Relaxed structures: PbSnO2

A uniaxial stress strained a sheet of PbSnO2 along a shortest lattice vector. Positive strain is tensile. The atoms and the rest of the lattice relaxed, so that the only stress is the imposed one.

A sheet of PbSnO2, relaxed in PBEsol (GPAW):
4
Lattice="3.8553 0 0 0 3.8553 0 0 0 15.3652" pbc="T T F"
Pb 1.928 1.928 6.531
O 1.928 0 7.774
O 0 1.928 7.774
Sn 0 0 8.913

A sheet of PbSnO2, -1.5% uniaxial strain along a shortest lattice vector, relaxed in PBEsol (GPAW):
4
Lattice="3.7972 0 0 0 3.9153 0 0 0 15.3652" pbc="T T F"
Pb 1.899 1.958 6.531
O 1.899 0 7.742
O 0 1.958 7.806
Sn 0 0 8.913

A sheet of PbSnO2, -0.75% uniaxial strain along a shortest lattice vector, relaxed in PBEsol (GPAW):
4
Lattice="3.8261 0 0 0 3.8852 0 0 0 15.3652" pbc="T T F"
Pb 1.913 1.943 6.531
O 1.913 0 7.758
O 0 1.943 7.79
Sn 0 0 8.913

A sheet of PbSnO2, +0.75% uniaxial strain along a shortest lattice vector, relaxed in PBEsol (GPAW):
4
Lattice="3.8839 0 0 0 3.8259 0 0 0 15.3652" pbc="T T F"
Pb 1.942 1.913 6.531
O 1.942 0 7.789
O 0 1.913 7.758
Sn 0 0 8.913

A sheet of PbSnO2, +1.5% uniaxial strain along a shortest lattice vector, relaxed in PBEsol (GPAW):
4
Lattice="3.9129 0 0 0 3.7958 0 0 0 15.3652" pbc="T T F"
Pb 1.956 1.898 6.531
O 0 1.898 7.742
O 1.956 0 7.806
Sn 0 0 8.913

A sheet of PbSnO2, +1.5% uniaxial strain along a shortest lattice vector, other dimensions held, relaxed in PBEsol (GPAW):
4
Lattice="3.9129 0 0 0 3.855 0 0 0 15.3652" pbc="T T F"
Pb 1.956 1.928 6.541
O 1.956 0 7.789
O 0 1.928 7.758
Sn 0 0 8.903
